Relaxed structures: CV2

Films of CV2 with (001) faces were cut to different thicknesses. Each has the bulk's composition, and bare surfaces. The in-plane lattice was held at the bulk's, and all atoms relaxed.

CV2 (Pbcn), relaxed in r2SCAN+D3(BJ):
{"group": "Pbcn", "cell": {"a": 4.489, "b": 5.712, "c": 4.98}, "sites": [["C", "4c", 0, 0.3749, 0.75], ["V", "8d", 0.242, 0.117, 0.5756]]}

The (001) surface of CV2 (Pbcn), 5.0 Å film, relaxed in r2SCAN:
12
Lattice="4.5112 0 0 0 5.7364 0 0 0 17.2192" pbc="T T F"
V 0.775 1.719 6.865
V 1.481 4.587 6.865
C 2.349 0.68 7.202
C 4.418 3.548 7.202
V 3.215 2.265 8.192
V 3.552 5.133 8.192
V 0.959 0.603 9.027
V 1.296 3.472 9.027
C 0.093 2.189 10.018
C 2.163 5.057 10.018
V 3.03 1.149 10.355
V 3.736 4.017 10.355

The (001) surface of CV2 (Pbcn), 5.0 Å film, relaxed in PBEsol:
12
Lattice="4.5059 0 0 0 5.6741 0 0 0 17.2192" pbc="T T F"
V 0.769 1.706 6.866
V 1.484 4.543 6.866
C 2.342 0.676 7.216
C 4.416 3.513 7.216
V 3.212 2.246 8.19
V 3.547 5.083 8.19
V 0.959 0.591 9.029
V 1.294 3.428 9.029
C 0.089 2.161 10.003
C 2.164 4.998 10.003
V 3.022 1.131 10.353
V 3.737 3.969 10.353

The (001) surface of CV2 (Pbcn), 5.0 Å film, relaxed in r2SCAN+D3(BJ):
12
Lattice="4.4892 0 0 0 5.7118 0 0 0 17.2192" pbc="T T F"
V 0.762 1.703 6.859
V 1.483 4.559 6.859
C 2.343 0.677 7.194
C 4.391 3.532 7.194
V 3.197 2.255 8.193
V 3.536 5.111 8.193
V 0.953 0.601 9.026
V 1.292 3.457 9.026
C 0.098 2.179 10.026
C 2.147 5.035 10.026
V 3.007 1.153 10.36
V 3.727 4.009 10.36

The (001) surface of CV2 (Pbcn), 7.5 Å film, relaxed in r2SCAN:
18
Lattice="4.5112 0 0 0 5.7364 0 0 0 19.7095" pbc="T T F"
V 0.801 1.788 6.86
V 1.455 4.657 6.86
C 2.424 0.763 7.192
C 4.343 3.631 7.192
V 3.231 2.39 8.239
V 3.536 5.258 8.239
V 1.11 0.803 8.96
V 1.145 3.671 8.96
C 0 2.225 9.855
C 2.256 5.093 9.855
V 3.401 0.803 10.75
V 3.366 3.671 10.75
V 1.281 2.39 11.471
V 0.975 5.258 11.471
C 2.087 0.763 12.518
C 0.168 3.631 12.518
V 3.71 1.788 12.85
V 3.057 4.657 12.85

The (001) surface of CV2 (Pbcn), 7.5 Å film, relaxed in PBEsol:
18
Lattice="4.5059 0 0 0 5.6741 0 0 0 19.7095" pbc="T T F"
V 0.794 1.779 6.871
V 1.459 4.616 6.871
C 2.412 0.761 7.21
C 4.347 3.598 7.21
V 3.226 2.36 8.254
V 3.533 5.197 8.254
V 1.118 0.786 8.971
V 1.135 3.623 8.971
C 0 2.192 9.855
C 2.253 5.029 9.855
V 3.388 0.786 10.738
V 3.371 3.623 10.738
V 1.28 2.36 11.456
V 0.973 5.197 11.456
C 2.094 0.761 12.5
C 0.159 3.598 12.5
V 3.712 1.779 12.838
V 3.047 4.616 12.838

The (001) surface of CV2 (Pbcn), 7.5 Å film, relaxed in r2SCAN+D3(BJ):
18
Lattice="4.4892 0 0 0 5.7118 0 0 0 19.7095" pbc="T T F"
V 0.785 1.771 6.859
V 1.46 4.627 6.859
C 2.416 0.763 7.188
C 4.317 3.619 7.188
V 3.209 2.382 8.243
V 3.525 5.238 8.243
V 1.107 0.802 8.959
V 1.137 3.658 8.959
C 0 2.216 9.855
C 2.245 5.072 9.855
V 3.382 0.802 10.751
V 3.352 3.658 10.751
V 1.28 2.382 11.467
V 0.964 5.238 11.467
C 2.073 0.763 12.522
C 0.172 3.619 12.522
V 3.705 1.771 12.85
V 3.029 4.627 12.85

The (001) surface of CV2 (Pbcn), 10.0 Å film, relaxed in r2SCAN:
24
Lattice="4.5112 0 0 0 5.7364 0 0 0 22.1998" pbc="T T F"
V 0.793 1.687 6.876
V 1.463 4.555 6.876
C 2.416 0.655 7.189
C 4.351 3.523 7.189
V 3.216 2.29 8.221
V 3.551 5.158 8.221
V 1.09 0.689 8.978
V 1.166 3.557 8.978
C 4.442 2.131 9.833
C 2.325 4.999 9.833
V 3.396 0.665 10.758
V 3.371 3.533 10.758
V 1.14 2.204 11.442
V 1.115 5.072 11.442
C 2.186 0.737 12.367
C 0.069 3.605 12.367
V 3.345 2.179 13.222
V 3.422 5.048 13.222
V 0.96 0.579 13.979
V 1.295 3.447 13.979
C 0.16 2.213 15.011
C 2.095 5.081 15.011
V 3.048 1.181 15.324
V 3.718 4.049 15.324

The (001) surface of CV2 (Pbcn), 10.0 Å film, relaxed in PBEsol:
24
Lattice="4.5059 0 0 0 5.6741 0 0 0 22.1998" pbc="T T F"
V 0.785 1.674 6.894
V 1.468 4.511 6.894
C 2.406 0.654 7.215
C 4.353 3.491 7.215
V 3.207 2.264 8.242
V 3.551 5.101 8.242
V 1.103 0.673 9
V 1.15 3.51 9
C 4.44 2.098 9.837
C 2.319 4.936 9.837
V 3.386 0.663 10.757
V 3.373 3.5 10.757
V 1.133 2.174 11.443
V 1.12 5.011 11.443
C 2.187 0.739 12.362
C 0.066 3.576 12.362
V 3.356 2.164 13.2
V 3.403 5.001 13.2
V 0.954 0.573 13.957
V 1.299 3.41 13.957
C 0.153 2.183 14.984
C 2.1 5.02 14.984
V 3.038 1.163 15.306
V 3.721 4 15.306

The (001) surface of CV2 (Pbcn), 10.0 Å film, relaxed in r2SCAN+D3(BJ):
24
Lattice="4.4892 0 0 0 5.7118 0 0 0 22.1998" pbc="T T F"
V 0.778 1.669 6.881
V 1.466 4.525 6.881
C 2.41 0.652 7.19
C 4.324 3.508 7.19
V 3.193 2.28 8.231
V 3.54 5.136 8.231
V 1.088 0.687 8.983
V 1.156 3.543 8.983
C 4.419 2.122 9.835
C 2.314 4.978 9.835
V 3.383 0.662 10.761
V 3.351 3.518 10.761
V 1.138 2.194 11.439
V 1.106 5.049 11.439
C 2.175 0.734 12.364
C 0.07 3.59 12.364
V 3.333 2.169 13.216
V 3.401 5.025 13.216
V 0.949 0.576 13.969
V 1.296 3.432 13.969
C 0.165 2.204 15.009
C 2.079 5.059 15.009
V 3.023 1.186 15.319
V 3.711 4.042 15.319

The (001) surface of CV2 (Pbcn), 12.5 Å film, relaxed in r2SCAN:
30
Lattice="4.5112 0 0 0 5.7364 0 0 0 24.6901" pbc="T T F"
V 0.793 1.753 6.866
V 1.463 4.621 6.866
C 2.415 0.721 7.18
C 4.352 3.589 7.18
V 3.218 2.353 8.209
V 3.549 5.222 8.209
V 1.093 0.756 8.972
V 1.162 3.624 8.972
C 4.454 2.198 9.826
C 2.313 5.066 9.826
V 3.403 0.727 10.731
V 3.364 3.595 10.731
V 1.158 2.26 11.451
V 1.097 5.128 11.451
C 2.256 0.782 12.345
C 0 3.65 12.345
V 3.353 2.26 13.239
V 3.414 5.128 13.239
V 1.108 0.727 13.959
V 1.147 3.595 13.959
C 0.057 2.198 14.864
C 2.198 5.066 14.864
V 3.418 0.756 15.718
V 3.349 3.624 15.718
V 1.293 2.353 16.481
V 0.963 5.222 16.481
C 2.097 0.721 17.51
C 0.159 3.589 17.51
V 3.718 1.753 17.825
V 3.049 4.621 17.825

The (001) surface of CV2 (Pbcn), 12.5 Å film, relaxed in PBEsol:
30
Lattice="4.5059 0 0 0 5.6741 0 0 0 24.6901" pbc="T T F"
V 0.786 1.741 6.891
V 1.467 4.578 6.891
C 2.405 0.721 7.213
C 4.354 3.558 7.213
V 3.211 2.327 8.239
V 3.548 5.165 8.239
V 1.105 0.74 8.999
V 1.148 3.577 8.999
C 4.452 2.165 9.838
C 2.307 5.002 9.838
V 3.394 0.725 10.738
V 3.365 3.562 10.738
V 1.145 2.229 11.462
V 1.108 5.066 11.462
C 2.253 0.781 12.345
C 0 3.618 12.345
V 3.361 2.229 13.229
V 3.398 5.066 13.229
V 1.112 0.725 13.952
V 1.141 3.562 13.952
C 0.054 2.165 14.852
C 2.199 5.002 14.852
V 3.401 0.74 15.691
V 3.358 3.577 15.691
V 1.295 2.327 16.451
V 0.958 5.165 16.451
C 2.101 0.721 17.477
C 0.152 3.558 17.477
V 3.72 1.741 17.799
V 3.039 4.578 17.799

The (001) surface of CV2 (Pbcn), 12.5 Å film, relaxed in r2SCAN+D3(BJ):
30
Lattice="4.4892 0 0 0 5.7118 0 0 0 24.6901" pbc="T T F"
V 0.779 1.737 6.876
V 1.465 4.593 6.876
C 2.408 0.719 7.187
C 4.325 3.575 7.187
V 3.196 2.345 8.225
V 3.538 5.201 8.225
V 1.091 0.755 8.983
V 1.153 3.611 8.983
C 4.432 2.19 9.834
C 2.302 5.046 9.834
V 3.391 0.725 10.739
V 3.343 3.581 10.739
V 1.155 2.251 11.454
V 1.09 5.107 11.454
C 2.245 0.779 12.345
C 0 3.634 12.345
V 3.334 2.251 13.236
V 3.4 5.107 13.236
V 1.099 0.725 13.951
V 1.146 3.581 13.951
C 0.057 2.19 14.856
C 2.187 5.046 14.856
V 3.398 0.755 15.707
V 3.336 3.611 15.707
V 1.293 2.345 16.465
V 0.951 5.201 16.465
C 2.081 0.719 17.503
C 0.164 3.575 17.503
V 3.71 1.737 17.814
V 3.024 4.593 17.814
